Relaxed structures: GeSiO4

In GeSiO4, one O atom in 16 (site 1 of 4) was replaced by N or P. All runs used one cell of 24 atoms, in which the atoms and the lattice relaxed.

N substituting for O (site 1 of 4) in GeSiO4 (P21), 1 in 16, spin-polarized, relaxed in PBEsol:
24
Lattice="-5.039 5.0404 0.0295 -5.0382 -5.0393 0.0154 5.007 0.0093 6.9819" pbc="T T T"
O -5.012 -4.48 0.379
O -5.055 0.554 0.415
Si -5.376 -0.957 0.903
Si -5.328 4.086 0.87
N -1.997 -1.044 1.088
O -6.974 -1.049 1.222
O -4.521 3.748 2.245
O -4.598 -1.304 2.29
Ge -2.879 -1.53 2.602
Ge -2.83 3.498 2.619
O -2.653 -3.254 2.909
O -2.588 1.779 2.901
O -2.488 -0.733 4.126
O -2.417 4.301 4.119
Ge -2.218 -4.059 4.403
Ge -2.22 0.975 4.417
O -0.538 -3.78 4.794
O -0.536 1.206 4.816
O 1.892 1.444 5.789
O -3.149 1.509 5.792
Si 0.308 -3.444 6.142
Si 0.312 1.544 6.162
O -0.004 -1.949 6.665
O 0.028 3.065 6.654

P substituting for O (site 1 of 4) in GeSiO4 (P21), 1 in 16, spin-polarized, relaxed in PBEsol:
24
Lattice="-5.2098 5.0771 0.0938 -5.1959 -5.0627 0.1029 5.0635 -0.0134 7.033" pbc="T T T"
O -4.809 -4.576 0.366
O -5.245 0.505 0.512
P -2.291 -0.921 0.733
Si -5.282 4.102 0.889
Si -5.593 -0.986 1.065
O -7.199 -1.047 1.362
O -4.583 3.779 2.324
O -4.85 -1.305 2.479
Ge -2.883 3.515 2.684
Ge -3.096 -1.502 2.776
O -2.628 1.796 2.963
O -2.882 -3.227 3.142
O -2.465 4.32 4.177
O -2.759 -0.676 4.315
Ge -2.418 1.03 4.534
Ge -2.407 -4.107 4.568
O -0.75 -3.788 5.01
O -0.749 1.201 5.013
O -3.44 1.755 5.753
O 1.766 1.212 5.854
Si 0.252 -3.453 6.24
Si 0.219 1.446 6.292
O 0.149 2.985 6.791
O -0.162 -2.046 6.915
